Relaxed structures: Sn2SiGe2

Films of Sn2SiGe2 with (010) faces were cut to different thicknesses. Each has the bulk's composition, and bare surfaces. Indices refer to the conventional cell of the ordered crystal (C2/m). On the hexagonal axes of the simpler crystal in which Si and Ge aren't told apart, (010) is of the type {11-20}. The in-plane lattice was held at the bulk's, and all atoms relaxed.

The (010) surface of Sn2SiGe2 (C2/m), 3.8 Å film, relaxed in r2SCAN (VASP):
10
Lattice="8.8718 -0.0764 0 -1.6481 6.4914 0 0 0 14.8908" pbc="T T F"
Ge 7.126 0.837 6.548
Sn 2.876 1.769 6.476
Sn 4.348 4.646 6.476
Ge 0.098 5.578 6.548
Si -0.824 3.246 6.869
Si 0 0 8.022
Ge 0.922 2.332 8.343
Ge 6.301 4.083 8.343
Sn 5.172 1.4 8.414
Sn 2.052 5.015 8.414

The (010) surface of Sn2SiGe2 (C2/m), 3.8 Å film, relaxed in PBEsol (VASP):
10
Lattice="8.9983 -0.0057 0 -1.6209 6.3818 0 0 0 14.8908" pbc="T T F"
Ge 7.312 0.819 6.49
Ge 0.065 5.557 6.49
Sn 2.89 1.813 6.562
Sn 4.487 4.563 6.562
Si -0.81 3.191 6.811
Si 0 0 8.08
Sn 5.298 1.372 8.328
Sn 2.08 5.004 8.328
Ge 0.876 2.366 8.401
Ge 6.501 4.01 8.401

The (010) surface of Sn2SiGe2 (C2/m), 5.7 Å film, relaxed in r2SCAN (VASP):
15
Lattice="8.8718 -0.0764 0 -1.6481 6.4914 0 0 0 16.7815" pbc="T T F"
Ge 7.732 0.687 6.168
Ge -0.509 5.728 6.168
Sn 3.145 1.192 6.671
Sn 4.078 5.223 6.671
Si -0.824 3.246 7.057
Si 0 0 8.391
Sn 5.889 1.195 8.391
Ge 1.198 2.438 8.391
Ge 6.025 3.977 8.391
Sn 1.334 5.22 8.391
Si -0.824 3.246 9.724
Sn 3.145 1.192 10.11
Sn 4.078 5.223 10.11
Ge 7.732 0.687 10.614
Ge -0.509 5.728 10.614

The (010) surface of Sn2SiGe2 (C2/m), 5.7 Å film, relaxed in PBEsol (VASP):
15
Lattice="8.9983 -0.0057 0 -1.6209 6.3818 0 0 0 16.7815" pbc="T T F"
Ge 7.808 0.695 6.195
Ge -0.431 5.681 6.195
Sn 3.312 1.423 6.778
Sn 4.066 4.953 6.778
Si -0.81 3.191 7.045
Si 0 0 8.391
Sn 6.028 1.167 8.391
Ge 1.164 2.325 8.391
Ge 6.213 4.051 8.391
Sn 1.35 5.209 8.391
Si -0.81 3.191 9.736
Sn 3.312 1.423 10.004
Sn 4.066 4.953 10.004
Ge 7.808 0.695 10.587
Ge -0.431 5.681 10.587

The (010) surface of Sn2SiGe2 (C2/m), 7.6 Å film, relaxed in r2SCAN (VASP):
20
Lattice="8.8718 -0.0764 0 -1.6481 6.4914 0 0 0 18.6723" pbc="T T F"
Ge 7.635 0.674 6.284
Ge -0.411 5.741 6.284
Sn 2.859 1.54 6.453
Sn 4.365 4.875 6.453
Si -0.824 3.246 6.753
Sn 5.426 1.105 8.096
Sn 1.798 5.31 8.096
Ge 0.938 2.42 8.302
Ge 6.286 3.995 8.302
Si 0 0 8.456
Si -0.824 3.246 10.216
Ge 7.11 0.75 10.371
Ge 0.114 5.665 10.371
Sn 2.622 2.064 10.576
Sn 4.602 4.351 10.576
Si 0 0 11.919
Sn 5.189 1.629 12.22
Sn 2.035 4.786 12.22
Ge 0.413 2.495 12.388
Ge 6.81 3.92 12.388

The (010) surface of Sn2SiGe2 (C2/m), 7.6 Å film, relaxed in PBEsol (VASP):
20
Lattice="8.9983 -0.0057 0 -1.6209 6.3818 0 0 0 18.6723" pbc="T T F"
Ge 7.746 0.648 6.345
Ge -0.369 5.728 6.345
Si -0.81 3.191 6.541
Sn 2.979 1.608 6.698
Sn 4.398 4.768 6.698
Ge 0.814 2.425 8.245
Ge 6.564 3.951 8.245
Sn 5.556 1.156 8.284
Sn 1.821 5.22 8.284
Si 0 0 8.531
Si -0.81 3.191 10.141
Ge 7.374 0.76 10.427
Sn 2.632 2.029 10.388
Sn 4.746 4.347 10.388
Ge 0.003 5.616 10.427
Sn 5.208 1.577 11.974
Sn 2.169 4.799 11.974
Si 0 0 12.131
Ge 0.442 2.537 12.327
Ge 6.936 3.839 12.327
